Relaxed structures: Zr4H7O

In Zr4H7O, one Zr atom in 8 was replaced by Sc, Nb or Hf. All runs used one cell of 24 atoms, in which the atoms and the lattice relaxed.

Zr4H7O (P-43m), relaxed in PBE (Quantum ESPRESSO):
{"group": "P-43m", "cell": {"a": 4.87}, "sites": [["H", "1a", 0, 0, 0], ["H", "3c", 0, 0.5, 0.5], ["H", "3d", 0, 0, 0.5], ["O", "1b", 0.5, 0.5, 0.5], ["Zr", "4e", 0.2493, 0.2493, 0.7507]]}

Sc substituting for Zr in Zr4H7O (P-43m), 1 in 8, relaxed in PBE (Quantum ESPRESSO):
{"group": "R3m", "cell": {"a": 6.891, "c": 16.763}, "sites": [["H", "3a", 0, 0, 0.125], ["H", "3a", 0, 0, 0.6253], ["H", "9b", 0.0001, 0.5001, 0.1255], ["H", "9b", 0.0005, 0.5003, 0.3741], ["H", "9b", 0.1668, 0.3337, 0.2081], ["H", "9b", 0.1675, 0.335, 0.9586], ["O", "3a", 0, 0, 0.3745], ["O", "3a", 0, 0, 0.8772], ["Sc", "3a", 0, 0, 0.9996], ["Zr", "3a", 0, 0, 0.5003], ["Zr", "9b", 0.1668, 0.3337, 0.8331], ["Zr", "9b", 0.1675, 0.3351, 0.3333]]}

Nb substituting for Zr in Zr4H7O (P-43m), 1 in 8, relaxed in PBE (Quantum ESPRESSO):
{"group": "R3m", "cell": {"a": 6.874, "c": 16.645}, "sites": [["H", "3a", 0, 0, 0.122], ["H", "3a", 0, 0, 0.6251], ["H", "9b", 0.0007, 0.5004, 0.125], ["H", "9b", 0.0115, 0.5058, 0.6278], ["H", "9b", 0.1667, 0.3334, 0.2074], ["H", "9b", 0.1722, 0.3444, 0.7072], ["Nb", "3a", 0, 0, 0.0029], ["O", "3a", 0, 0, 0.374], ["O", "3a", 0, 0, 0.8749], ["Zr", "3a", 0, 0, 0.5005], ["Zr", "9b", 0.0007, 0.5004, 0.5001], ["Zr", "9b", 0.1673, 0.3346, 0.3327]]}

Hf substituting for Zr in Zr4H7O (P-43m), 1 in 8, relaxed in PBE (Quantum ESPRESSO):
{"group": "R3m", "cell": {"a": 6.875, "c": 16.835}, "sites": [["H", "3a", 0, 0, 0.124], ["H", "3a", 0, 0, 0.625], ["H", "9b", 0.0002, 0.5001, 0.8749], ["H", "9b", 0.0031, 0.5015, 0.6259], ["H", "9b", 0.1669, 0.3339, 0.4584], ["H", "9b", 0.1686, 0.3372, 0.7077], ["Hf", "3a", 0, 0, 0.0003], ["O", "3a", 0, 0, 0.3749], ["O", "3a", 0, 0, 0.8766], ["Zr", "3a", 0, 0, 0.5003], ["Zr", "9b", 0.1673, 0.3346, 0.833], ["Zr", "9b", 0.1673, 0.3346, 0.3332]]}
